Relaxed structures: ScZrPd6

One point defect at a time was put into ScZrPd6: Zr vacancy; Zr-on-Pd antisite (next to 8 Pd and 4 Sc). The perfect cell has 32 atoms. Its lattice was held, and the atoms relaxed.

ScZrPd6 (P4/mmm), relaxed in r2SCAN (VASP):
{"group": "P4/mmm", "cell": {"a": 3.992, "c": 7.975}, "sites": [["Pd", "1c", 0.5, 0.5, 0], ["Pd", "1d", 0.5, 0.5, 0.5], ["Pd", "4i", 0, 0.5, 0.2508], ["Sc", "1a", 0, 0, 0], ["Zr", "1b", 0, 0, 0.5]]}

ScZrPd6 (P4/mmm), relaxed in PBEsol (VASP):
{"group": "P4/mmm", "cell": {"a": 3.955, "c": 7.91}, "sites": [["Pd", "1c", 0.5, 0.5, 0], ["Pd", "1d", 0.5, 0.5, 0.5], ["Pd", "4i", 0, 0.5, 0.2506], ["Sc", "1a", 0, 0, 0], ["Zr", "1b", 0, 0, 0.5]]}

A neutral Zr vacancy in ScZrPd6 (P4/mmm), 32-atom cell, relaxed in r2SCAN (VASP):
{"group": "I4/mmm", "cell": {"a": 7.983, "c": 15.949}, "sites": [["Pd", "8f", 0.25, 0.25, 0.25], ["Pd", "8h", 0.2482, 0.2482, 0], ["Pd", "16n", 0, 0.2493, 0.124], ["Pd", "16n", 0, 0.2495, 0.3755], ["Sc", "4d", 0, 0.5, 0.25], ["Sc", "4e", 0, 0, 0.2489], ["Zr", "2b", 0, 0, 0.5], ["Zr", "4c", 0, 0.5, 0]]}

A neutral Zr vacancy in ScZrPd6 (P4/mmm), 32-atom cell, relaxed in PBEsol (VASP):
{"group": "I4/mmm", "cell": {"a": 7.911, "c": 15.819}, "sites": [["Pd", "8f", 0.25, 0.25, 0.25], ["Pd", "8h", 0.2477, 0.2477, 0], ["Pd", "16n", 0, 0.2487, 0.124], ["Pd", "16n", 0, 0.2497, 0.3754], ["Sc", "4d", 0, 0.5, 0.25], ["Sc", "4e", 0, 0, 0.2489], ["Zr", "2b", 0, 0, 0.5], ["Zr", "4c", 0, 0.5, 0]]}

A neutral Zr-on-Pd antisite (next to 8 Pd and 4 Sc) in ScZrPd6 (P4/mmm), 32-atom cell, relaxed in r2SCAN (VASP):
{"group": "I4/mmm", "cell": {"a": 7.983, "c": 15.949}, "sites": [["Pd", "2a", 0, 0, 0], ["Pd", "4c", 0, 0.5, 0], ["Pd", "4d", 0, 0.5, 0.25], ["Pd", "4e", 0, 0, 0.2553], ["Pd", "16n", 0, 0.2488, 0.128], ["Pd", "16n", 0, 0.2548, 0.3794], ["Sc", "8h", 0.2332, 0.2332, 0], ["Zr", "2b", 0, 0, 0.5], ["Zr", "8f", 0.25, 0.25, 0.25]]}

A neutral Zr-on-Pd antisite (next to 8 Pd and 4 Sc) in ScZrPd6 (P4/mmm), 32-atom cell, relaxed in PBEsol (VASP):
{"group": "I4/mmm", "cell": {"a": 7.911, "c": 15.819}, "sites": [["Pd", "2a", 0, 0, 0], ["Pd", "4c", 0, 0.5, 0], ["Pd", "4d", 0, 0.5, 0.25], ["Pd", "4e", 0, 0, 0.2548], ["Pd", "16n", 0, 0.2489, 0.1276], ["Pd", "16n", 0, 0.2546, 0.379], ["Sc", "8h", 0.2335, 0.2335, 0], ["Zr", "2b", 0, 0, 0.5], ["Zr", "8f", 0.25, 0.25, 0.25]]}
